Relaxed structures: Ba2MgAl2As4

In Ba2MgAl2As4, one Mg atom in 4 was replaced by Na or Ag. All runs used one cell of 36 atoms, in which the atoms and the lattice relaxed.

Ba2MgAl2As4 (P-1), relaxed in r2SCAN:
{"group": "P-1", "cell": {"a": 4.058, "b": 7.593, "c": 8.199, "alpha": 108.16, "beta": 104.32, "gamma": 90.02}, "sites": [["Al", "2i", 0.3305, 0.0163, 0.6611], ["As", "2i", 0.2137, 0.1881, 0.4272], ["As", "2i", 0.4789, 0.2319, 0.9577], ["Ba", "2i", 0.1212, 0.5396, 0.2426], ["Mg", "1a", 0, 0, 0]]}

Ba2MgAl2As4 (P-1), relaxed in PBEsol:
{"group": "P-1", "cell": {"a": 4.038, "b": 7.502, "c": 8.054, "alpha": 107.94, "beta": 104.51, "gamma": 90.03}, "sites": [["Al", "2i", 0.3318, 0.0168, 0.6637], ["As", "2i", 0.2126, 0.1915, 0.425], ["As", "2i", 0.4823, 0.2379, 0.9647], ["Ba", "2i", 0.1223, 0.5445, 0.2449], ["Mg", "1a", 0, 0, 0]]}

Ba2MgAl2As4 (P-1), relaxed in r2SCAN+D3(BJ)-ATM:
{"group": "P-1", "cell": {"a": 4.04, "b": 7.56, "c": 8.132, "alpha": 108.06, "beta": 104.38, "gamma": 90.02}, "sites": [["Al", "2i", 0.3308, 0.0163, 0.6616], ["As", "2i", 0.2132, 0.1888, 0.4262], ["As", "2i", 0.4797, 0.2328, 0.9592], ["Ba", "2i", 0.1215, 0.5402, 0.2432], ["Mg", "1a", 0, 0, 0]]}

Na substituting for Mg in Ba2MgAl2As4 (P-1), 1 in 4, relaxed in r2SCAN:
{"group": "P-1", "cell": {"a": 9.231, "b": 10.084, "c": 11.156, "alpha": 73.98, "beta": 78.72, "gamma": 70.37}, "sites": [["Al", "2i", 0.0075, 0.6548, 0.0102], ["Al", "2i", 0.2427, 0.0947, 0.7385], ["Al", "2i", 0.2579, 0.4064, 0.7589], ["Al", "2i", 0.4943, 0.8431, 0.491], ["As", "2i", 0.0032, 0.4237, 0.1836], ["As", "2i", 0.0261, 0.0168, 0.7322], ["As", "2i", 0.2354, 0.7211, 0.0061], ["As", "2i", 0.2458, 0.3279, 0.5658], ["As", "2i", 0.2548, 0.1768, 0.9299], ["As", "2i", 0.2746, 0.7627, 0.4957], ["As", "2i", 0.4779, 0.4872, 0.7528], ["As", "2i", 0.4953, 0.0738, 0.3178], ["Ba", "2i", 0.1128, 0.1337, 0.4256], ["Ba", "2i", 0.1363, 0.6191, 0.3198], ["Ba", "2i", 0.3596, 0.8824, 0.1781], ["Ba", "2i", 0.3901, 0.3632, 0.0721], ["Mg", "1h", 0.5, 0.5, 0.5], ["Mg", "2i", 0.2466, 0.7496, 0.7518], ["Na", "1a", 0, 0, 0]]}

Na substituting for Mg in Ba2MgAl2As4 (P-1), 1 in 4, relaxed in PBEsol:
{"group": "P-1", "cell": {"a": 9.116, "b": 9.958, "c": 11.057, "alpha": 73.28, "beta": 78.83, "gamma": 70.64}, "sites": [["Al", "2i", 0.0086, 0.6572, 0.0088], ["Al", "2i", 0.2412, 0.093, 0.7398], ["Al", "2i", 0.2591, 0.4087, 0.7578], ["Al", "2i", 0.4931, 0.8412, 0.4921], ["As", "2i", 0.0042, 0.4211, 0.1857], ["As", "2i", 0.0196, 0.0158, 0.7324], ["As", "2i", 0.2408, 0.7234, 0.0065], ["As", "2i", 0.2449, 0.3309, 0.5635], ["As", "2i", 0.2562, 0.174, 0.9322], ["As", "2i", 0.2682, 0.7621, 0.495], ["As", "2i", 0.484, 0.4887, 0.7534], ["As", "2i", 0.495, 0.077, 0.3153], ["Ba", "2i", 0.1169, 0.1326, 0.4275], ["Ba", "2i", 0.1327, 0.6203, 0.3176], ["Ba", "2i", 0.3642, 0.8811, 0.1803], ["Ba", "2i", 0.3859, 0.3645, 0.0697], ["Mg", "1h", 0.5, 0.5, 0.5], ["Mg", "2i", 0.2477, 0.7507, 0.7513], ["Na", "1a", 0, 0, 0]]}

Na substituting for Mg in Ba2MgAl2As4 (P-1), 1 in 4, relaxed in r2SCAN+D3(BJ)-ATM:
{"group": "P-1", "cell": {"a": 9.184, "b": 10.016, "c": 11.106, "alpha": 73.78, "beta": 78.61, "gamma": 70.48}, "sites": [["Al", "2i", 0.0075, 0.6556, 0.0097], ["Al", "2i", 0.2424, 0.0942, 0.7391], ["Al", "2i", 0.258, 0.4068, 0.7586], ["Al", "2i", 0.4943, 0.8427, 0.4912], ["As", "2i", 0.0032, 0.4229, 0.1842], ["As", "2i", 0.0248, 0.0163, 0.7329], ["As", "2i", 0.2361, 0.7222, 0.0058], ["As", "2i", 0.2456, 0.3287, 0.5652], ["As", "2i", 0.255, 0.1759, 0.9306], ["As", "2i", 0.2736, 0.7625, 0.4955], ["As", "2i", 0.4791, 0.4875, 0.7526], ["As", "2i", 0.4955, 0.075, 0.317], ["Ba", "2i", 0.1135, 0.1337, 0.426], ["Ba", "2i", 0.1359, 0.619, 0.3195], ["Ba", "2i", 0.36, 0.8827, 0.178], ["Ba", "2i", 0.3892, 0.3634, 0.0716], ["Mg", "1h", 0.5, 0.5, 0.5], ["Mg", "2i", 0.2473, 0.7499, 0.7514], ["Na", "1a", 0, 0, 0]]}

Ag substituting for Mg in Ba2MgAl2As4 (P-1), 1 in 4, relaxed in r2SCAN:
{"group": "P-1", "cell": {"a": 9.278, "b": 10.072, "c": 11.074, "alpha": 74.33, "beta": 78.42, "gamma": 69.65}, "sites": [["Ag", "1a", 0, 0, 0], ["Al", "2i", 0.002, 0.6577, 0.0093], ["Al", "2i", 0.2463, 0.0951, 0.7421], ["Al", "2i", 0.2595, 0.4071, 0.7588], ["Al", "2i", 0.4945, 0.8448, 0.4894], ["As", "2i", 0.0048, 0.4241, 0.184], ["As", "2i", 0.0282, 0.016, 0.7448], ["As", "2i", 0.2224, 0.7343, 0.0046], ["As", "2i", 0.245, 0.3274, 0.566], ["As", "2i", 0.2624, 0.1792, 0.9304], ["As", "2i", 0.2743, 0.769, 0.4918], ["As", "2i", 0.4782, 0.4854, 0.755], ["As", "2i", 0.4934, 0.0765, 0.3163], ["Ba", "2i", 0.111, 0.1342, 0.4276], ["Ba", "2i", 0.137, 0.6192, 0.3199], ["Ba", "2i", 0.3523, 0.8853, 0.1742], ["Ba", "2i", 0.3888, 0.367, 0.0719], ["Mg", "1h", 0.5, 0.5, 0.5], ["Mg", "2i", 0.2521, 0.7511, 0.7486]]}

Ag substituting for Mg in Ba2MgAl2As4 (P-1), 1 in 4, relaxed in PBEsol:
{"group": "P-1", "cell": {"a": 9.148, "b": 9.928, "c": 10.98, "alpha": 73.48, "beta": 78.54, "gamma": 70.09}, "sites": [["Ag", "1a", 0, 0, 0], ["Al", "2i", 0.0032, 0.6613, 0.0078], ["Al", "2i", 0.2438, 0.0921, 0.7446], ["Al", "2i", 0.2609, 0.4089, 0.7578], ["Al", "2i", 0.4934, 0.8428, 0.4904], ["As", "2i", 0.005, 0.4213, 0.1861], ["As", "2i", 0.0203, 0.013, 0.7467], ["As", "2i", 0.2282, 0.7386, 0.0047], ["As", "2i", 0.244, 0.33, 0.564], ["As", "2i", 0.2633, 0.1757, 0.9333], ["As", "2i", 0.268, 0.7672, 0.4916], ["As", "2i", 0.4848, 0.4869, 0.7553], ["As", "2i", 0.4935, 0.0797, 0.3136], ["Ba", "2i", 0.1153, 0.1331, 0.4302], ["Ba", "2i", 0.1327, 0.6209, 0.3175], ["Ba", "2i", 0.3576, 0.884, 0.1768], ["Ba", "2i", 0.384, 0.3688, 0.0698], ["Mg", "1h", 0.5, 0.5, 0.5], ["Mg", "2i", 0.2519, 0.7503, 0.7486]]}

Ag substituting for Mg in Ba2MgAl2As4 (P-1), 1 in 4, relaxed in r2SCAN+D3(BJ)-ATM:
{"group": "P-1", "cell": {"a": 9.229, "b": 10.003, "c": 11.029, "alpha": 74.18, "beta": 78.32, "gamma": 69.79}, "sites": [["Ag", "1a", 0, 0, 0], ["Al", "2i", 0.0021, 0.6582, 0.0091], ["Al", "2i", 0.246, 0.0948, 0.7424], ["Al", "2i", 0.2596, 0.4076, 0.7587], ["Al", "2i", 0.4943, 0.8444, 0.4897], ["As", "2i", 0.0048, 0.4231, 0.1845], ["As", "2i", 0.0271, 0.0153, 0.7451], ["As", "2i", 0.2234, 0.7349, 0.0045], ["As", "2i", 0.245, 0.3283, 0.5655], ["As", "2i", 0.2625, 0.1783, 0.9311], ["As", "2i", 0.2733, 0.7684, 0.4921], ["As", "2i", 0.4793, 0.4859, 0.7548], ["As", "2i", 0.4935, 0.0773, 0.3157], ["Ba", "2i", 0.1114, 0.1343, 0.4277], ["Ba", "2i", 0.1366, 0.6192, 0.3197], ["Ba", "2i", 0.3533, 0.8851, 0.1748], ["Ba", "2i", 0.3885, 0.3669, 0.0717], ["Mg", "1h", 0.5, 0.5, 0.5], ["Mg", "2i", 0.252, 0.7508, 0.7486]]}
